Relaxed structures: CuInO2

The amount of Sn in CuInO2 was varied, by putting it in place of one In atom in cells of 28 and 16 atoms. In each cell the atoms and the lattice relaxed.

Sn substituting for In in CuInO2 (R-3m), 14.3% Sn, relaxed in PBEsol (VASP):
{"group": "R-3", "cell": {"a": 8.777, "c": 17.393}, "sites": [["Cu", "3b", 0, 0, 0.5], ["Cu", "18f", 0.0431, 0.2279, 0.1671], ["In", "18f", 0.047, 0.2373, 0.666], ["O", "6c", 0, 0, 0.3953], ["O", "18f", 0.0448, 0.2277, 0.0612], ["O", "18f", 0.0464, 0.2376, 0.2724], ["Sn", "3a", 0, 0, 0]]}

Sn substituting for In in CuInO2 (R-3m), 25% Sn, relaxed in PBEsol (VASP):
{"group": "R-3m", "cell": {"a": 6.655, "c": 17.409}, "sites": [["Cu", "3b", 0, 0, 0.5], ["Cu", "9d", 0, 0.5, 0.5], ["In", "9e", 0, 0.5, 0], ["O", "6c", 0, 0, 0.3941], ["O", "18h", 0.0106, 0.5053, 0.6054], ["Sn", "3a", 0, 0, 0]]}
